Sr3Cu2Zn2Sb4 (P-3m1)

The starting structure is a calculated one from the Open Quantum Materials Database.

PBEsol: plane-wave DFT (VASP), gave the structure
MACE-MPA-0: machine-learned potential, relaxed for itself
r2SCAN: meta-GGA DFT (GPAW), relaxed for itself

Computing times, on virtual CPUs of a shared Intel Xeon server
Method | k-points | One run
PBEsol (VASP) | 8×8×2 | not given
r2SCAN (GPAW) | 8×8×2 | 15 min on 8 CPUs
HSE06 (VASP) | 8×8×2 | not given
HSEsol (VASP) | 5×5×1 | not given
MACE-MPA-0 | n/a | under 1 s on 1 CPU
One run is the wall time to compute the 11-atom cell from scratch, at fixed geometry with those k-points, plus any analysis of its bands, orbitals and charges, which differs between methods. HSE06 (VASP) takes its exact exchange from every second k-point along each axis.

data_Sr3Cu2Zn2Sb4
_symmetry_space_group_name_H-M 'P-3m1'
_symmetry_Int_Tables_number 164
_cell_length_a 4.481
_cell_length_b 4.481
_cell_length_c 16.316
_cell_angle_alpha 90
_cell_angle_beta 90
_cell_angle_gamma 120
loop_
_atom_site_label
_atom_site_fract_x
_atom_site_fract_y
_atom_site_fract_z
Cu1 0.3333 0.6667 0.1359
Zn1 0.6667 0.3333 0.4368
Sr1 0 0 0
Sr2 0 0 0.2678
Sb1 0.3333 0.6667 0.3931
Sb2 0.6667 0.3333 0.1335

Zn has 4 Sb at 2.68 to 2.78 Å.

Formation energy (eV/atom): PBEsol gives −0.600, MACE-MPA-0 gives −0.606, r2SCAN gives −0.736
Volume per atom (Å³): PBEsol gives 25.79, MACE-MPA-0 gives 27.05, r2SCAN gives 26.59
Bulk modulus (GPa): PBEsol gives 51, MACE-MPA-0 gives 43
Shear modulus (GPa): PBEsol gives 14, MACE-MPA-0 gives 23
Highest TO phonon at Γ (cm⁻¹): PBEsol gives 188, MACE-MPA-0 gives 165

It has no band gap in PBEsol. It has none in HSE06 either.

At 0 K, PBEsol finds no imaginary vibration at the zone centre, though SOGGA in the program VASP finds it unstable against strain.